Relaxed structures: AlB3N4

Hydrostatic pressure was applied to AlB3N4. The atoms and the lattice relaxed at each pressure.

AlB3N4 (Imm2), unstable to distortion according to a learned potential, relaxed in r2SCAN+D3(BJ) (VASP):
{"group": "Imm2", "cell": {"a": 2.621, "b": 27.457, "c": 4.471}, "sites": [["Al", "4d", 0, 0.1308, 0.9808], ["B", "2a", 0, 0, 0.391], ["B", "2b", 0, 0.5, 0.3945], ["B", "4d", 0, 0.2501, 0.3219], ["B", "4d", 0, 0.3792, 0.9849], ["N", "2a", 0, 0, 0.7273], ["N", "2b", 0, 0.5, 0.7262], ["N", "4d", 0, 0.1088, 0.3449], ["N", "4d", 0, 0.2521, 0.6559], ["N", "4d", 0, 0.3544, 0.2587]]}

AlB3N4 (Imm2), unstable to distortion according to a learned potential, relaxed in rev-vdW-DF2 (VASP):
{"group": "Imm2", "cell": {"a": 2.634, "b": 27.339, "c": 4.495}, "sites": [["Al", "4d", 0, 0.3693, 0.0159], ["B", "2a", 0, 0, 0.6075], ["B", "2b", 0, 0.5, 0.611], ["B", "4d", 0, 0.1207, 0.0119], ["B", "4d", 0, 0.2498, 0.6826], ["N", "2a", 0, 0, 0.2759], ["N", "2b", 0, 0.5, 0.2746], ["N", "4d", 0, 0.1458, 0.7388], ["N", "4d", 0, 0.248, 0.3485], ["N", "4d", 0, 0.3914, 0.651]]}

AlB3N4 (Imm2), at 1.5 GPa, relaxed in r2SCAN+D3(BJ) (VASP):
{"group": "Imm2", "cell": {"a": 2.617, "b": 26.443, "c": 4.467}, "sites": [["Al", "4d", 0, 0.1309, 0.9816], ["B", "2a", 0, 0, 0.3893], ["B", "2b", 0, 0.5, 0.3934], ["B", "4d", 0, 0.2502, 0.3222], ["B", "4d", 0, 0.3795, 0.9852], ["N", "2a", 0, 0, 0.7262], ["N", "2b", 0, 0.5, 0.7246], ["N", "4d", 0, 0.1082, 0.3454], ["N", "4d", 0, 0.2527, 0.6564], ["N", "4d", 0, 0.3539, 0.2591]]}

AlB3N4 (Imm2), at 1.5 GPa, relaxed in rev-vdW-DF2 (VASP):
{"group": "Imm2", "cell": {"a": 2.629, "b": 26.257, "c": 4.493}, "sites": [["Al", "4d", 0, 0.3692, 0.9845], ["B", "2a", 0, 0, 0.3931], ["B", "2b", 0, 0.5, 0.389], ["B", "4d", 0, 0.1205, 0.9878], ["B", "4d", 0, 0.2497, 0.3169], ["N", "2a", 0, 0, 0.7242], ["N", "2b", 0, 0.5, 0.726], ["N", "4d", 0, 0.1464, 0.2612], ["N", "4d", 0, 0.2475, 0.6511], ["N", "4d", 0, 0.3919, 0.3491]]}

AlB3N4 (Imm2), at 3 GPa, relaxed in r2SCAN+D3(BJ) (VASP):
{"group": "Imm2", "cell": {"a": 2.613, "b": 25.691, "c": 4.466}, "sites": [["Al", "4d", 0, 0.3689, 0.9835], ["B", "2a", 0, 0, 0.3875], ["B", "2b", 0, 0.5, 0.383], ["B", "4d", 0, 0.1205, 0.9866], ["B", "4d", 0, 0.2497, 0.3248], ["N", "2a", 0, 0, 0.7182], ["N", "2b", 0, 0.5, 0.7203], ["N", "4d", 0, 0.1466, 0.2609], ["N", "4d", 0, 0.2468, 0.6591], ["N", "4d", 0, 0.392, 0.3472]]}

AlB3N4 (Imm2), at 3 GPa, relaxed in rev-vdW-DF2 (VASP):
{"group": "Imm2", "cell": {"a": 2.626, "b": 25.472, "c": 4.493}, "sites": [["Al", "4d", 0, 0.369, 0.0127], ["B", "2a", 0, 0, 0.6127], ["B", "2b", 0, 0.5, 0.6172], ["B", "4d", 0, 0.1204, 0.0101], ["B", "4d", 0, 0.2495, 0.6821], ["N", "2a", 0, 0, 0.2821], ["N", "2b", 0, 0.5, 0.2797], ["N", "4d", 0, 0.1468, 0.7364], ["N", "4d", 0, 0.247, 0.3477], ["N", "4d", 0, 0.3922, 0.6485]]}

AlB3N4 (Imm2), at 4.5 GPa, relaxed in r2SCAN+D3(BJ) (VASP):
{"group": "Imm2", "cell": {"a": 2.61, "b": 25.089, "c": 4.465}, "sites": [["Al", "4d", 0, 0.1312, 0.9861], ["B", "2a", 0, 0, 0.3784], ["B", "2b", 0, 0.5, 0.3832], ["B", "4d", 0, 0.2504, 0.3247], ["B", "4d", 0, 0.3795, 0.9886], ["N", "2a", 0, 0, 0.7161], ["N", "2b", 0, 0.5, 0.7135], ["N", "4d", 0, 0.1077, 0.3494], ["N", "4d", 0, 0.2535, 0.6592], ["N", "4d", 0, 0.3531, 0.2631]]}

AlB3N4 (Imm2), at 4.5 GPa, relaxed in rev-vdW-DF2 (VASP):
{"group": "Imm2", "cell": {"a": 2.622, "b": 24.844, "c": 4.492}, "sites": [["Al", "4d", 0, 0.1316, 0.99], ["B", "2a", 0, 0, 0.3772], ["B", "2b", 0, 0.5, 0.3819], ["B", "4d", 0, 0.2508, 0.3192], ["B", "4d", 0, 0.3795, 0.9916], ["N", "2a", 0, 0, 0.7151], ["N", "2b", 0, 0.5, 0.7121], ["N", "4d", 0, 0.1076, 0.3534], ["N", "4d", 0, 0.2535, 0.6539], ["N", "4d", 0, 0.3526, 0.2654]]}

AlB3N4 (Imm2), at 6 GPa, relaxed in r2SCAN+D3(BJ) (VASP):
{"group": "Imm2", "cell": {"a": 2.606, "b": 24.579, "c": 4.464}, "sites": [["Al", "4d", 0, 0.1315, 0.0115], ["B", "2a", 0, 0, 0.6272], ["B", "2b", 0, 0.5, 0.6223], ["B", "4d", 0, 0.2506, 0.6739], ["B", "4d", 0, 0.3795, 0.0097], ["N", "2a", 0, 0, 0.2891], ["N", "2b", 0, 0.5, 0.2922], ["N", "4d", 0, 0.1076, 0.6487], ["N", "4d", 0, 0.2539, 0.3391], ["N", "4d", 0, 0.3528, 0.7351]]}

AlB3N4 (Imm2), at 6 GPa, relaxed in rev-vdW-DF2 (VASP):
{"group": "Imm2", "cell": {"a": 2.618, "b": 24.314, "c": 4.491}, "sites": [["Al", "4d", 0, 0.3677, 0.007], ["B", "2a", 0, 0, 0.6217], ["B", "2b", 0, 0.5, 0.6267], ["B", "4d", 0, 0.1206, 0.0066], ["B", "4d", 0, 0.2489, 0.6814], ["N", "2a", 0, 0, 0.2919], ["N", "2b", 0, 0.5, 0.2884], ["N", "4d", 0, 0.1479, 0.7329], ["N", "4d", 0, 0.2461, 0.3465], ["N", "4d", 0, 0.3924, 0.6447]]}
